Relaxed structures: Cs2PdF6

In Cs2PdF6 at 5 GPa, every Cs atom was replaced by Na or Rb. Each began in the structure of Cs2PdF6, and the atoms and the lattice relaxed at 5 GPa within its symmetry.

Cs2PdF6 (P-3m1), at 5 GPa, relaxed in r2SCAN+D3(BJ) (our DFT code):
{"group": "P-3m1", "cell": {"a": 5.975, "c": 4.661}, "sites": [["Cs", "2d", "1/3", "2/3", 0.2902], ["F", "6i", 0.1539, 0.3078, 0.7732], ["Pd", "1a", 0, 0, 0]]}

Cs2PdF6 (P-3m1), at 5 GPa, relaxed in LDA (SIESTA):
{"group": "P-3m1", "cell": {"a": 5.838, "c": 4.527}, "sites": [["Cs", "2d", "1/3", "2/3", 0.2859], ["F", "6i", 0.1572, 0.3143, 0.7688], ["Pd", "1a", 0, 0, 0]]}

Na2PdF6 (P-3m1), at 5 GPa, relaxed in r2SCAN (our DFT code):
{"group": "P-3m1", "cell": {"a": 5.375, "c": 3.991}, "sites": [["F", "6i", 0.176, 0.352, 0.7576], ["Na", "2d", "1/3", "2/3", 0.2689], ["Pd", "1a", 0, 0, 0]]}

Na2PdF6 (P-3m1), at 5 GPa, relaxed in PBEsol (our DFT code):
{"group": "P-3m1", "cell": {"a": 5.378, "c": 4.031}, "sites": [["F", "6i", 0.1756, 0.3512, 0.759], ["Na", "2d", "1/3", "2/3", 0.2664], ["Pd", "1a", 0, 0, 0]]}

Na2PdF6 (P-3m1), at 5 GPa, relaxed in LDA (SIESTA):
{"group": "P-3m1", "cell": {"a": 5.291, "c": 3.875}, "sites": [["F", "6i", 0.1787, 0.3573, 0.7548], ["Na", "2d", "1/3", "2/3", 0.2596], ["Pd", "1a", 0, 0, 0]]}

Rb2PdF6 (P-3m1), at 5 GPa, relaxed in r2SCAN (our DFT code):
{"group": "P-3m1", "cell": {"a": 5.713, "c": 4.549}, "sites": [["F", "6i", 0.1616, 0.3231, 0.7702], ["Pd", "1a", 0, 0, 0], ["Rb", "2d", "1/3", "2/3", 0.2852]]}

Rb2PdF6 (P-3m1), at 5 GPa, relaxed in PBEsol (our DFT code):
{"group": "P-3m1", "cell": {"a": 5.691, "c": 4.547}, "sites": [["F", "6i", 0.1623, 0.3245, 0.7708], ["Pd", "1a", 0, 0, 0], ["Rb", "2d", "1/3", "2/3", 0.2844]]}

Rb2PdF6 (P-3m1), at 5 GPa, relaxed in r2SCAN+D3(BJ) (our DFT code):
{"group": "P-3m1", "cell": {"a": 5.69, "c": 4.524}, "sites": [["F", "6i", 0.1621, 0.3241, 0.769], ["Pd", "1a", 0, 0, 0], ["Rb", "2d", "1/3", "2/3", 0.2842]]}

Rb2PdF6 (P-3m1), at 5 GPa, relaxed in LDA (SIESTA):
{"group": "P-3m1", "cell": {"a": 5.574, "c": 4.416}, "sites": [["F", "6i", 0.165, 0.33, 0.7657], ["Pd", "1a", 0, 0, 0], ["Rb", "2d", "1/3", "2/3", 0.2786]]}
